Crystal record: MnCuB8 (C2/m)

The starting structure is that of MnB4 (Immm), with half of the Mn replaced by Cu in one ordered arrangement.

We optimised the atoms and lattice with plane-wave PBEsol in VASP, keeping the symmetry. For comparison we relaxed it with the machine-learned potential PET-OMat-S.

Computing times, on virtual CPUs of a shared server
Method | k-points | One run
PBEsol (VASP) | 11×11×4 | 3.4 min on 4 CPUs
PET-OMat-S | n/a | under 1 s on 1 CPU
One run is the wall time to compute the 10-atom cell from scratch, at fixed geometry with those k-points, plus any analysis of its bands, orbitals and charges, which differs between methods.

A machine-learned potential finds that this structure, once disturbed, distorts and gains at least 75 meV per atom. The density of states is a broadened average over interpolated bands, and can be 20% or more from the value at the Fermi level itself. The formation energy's elemental references include antiferromagnetic fcc Mn. Bulk MnCuB8 was computed with parallel spins. At its relaxed geometry under PBEsol, one antiparallel start ends about 40 meV per magnetic atom higher, and no other order was tried.

The crystal is monoclinic (C2/m). Its primitive cell in POSCAR format:
MnCuB8
1.0
3.5475 -1.493 0.0952
3.5475 1.493 0.0952
-0.8388 0 7.2528
B Mn Cu
8 1 1
Direct
0.0848 0.0848 0.7404
0.2785 0.2785 0.9362
0.4465 0.4465 0.7843
0.2269 0.2269 0.5643
0.5535 0.5535 0.2157
0.7731 0.7731 0.4357
0.9152 0.9152 0.2596
0.7215 0.7215 0.0638
0 0 0
0.5 0.5 0.5

At 0 K, PET-OMat-S finds it unstable, with imaginary vibration in a supercell of 40 atoms (down to 260i cm⁻¹). In PBEsol it is unstable against its elements.

Formation energy (eV/atom): PBEsol gives 0.128, PET-OMat-S gives 0.153
Spin moment per atom (μB): PBEsol gives 0.05
Volume per atom (Å³): PBEsol gives 7.71, PET-OMat-S gives 7.81
Bulk modulus (GPa): PET-OMat-S gives 217
Density of states at E_F (states/eV per atom): PBEsol gives 0.29

It has no band gap in PBEsol, and the states at the Fermi level are mainly B p and Mn d.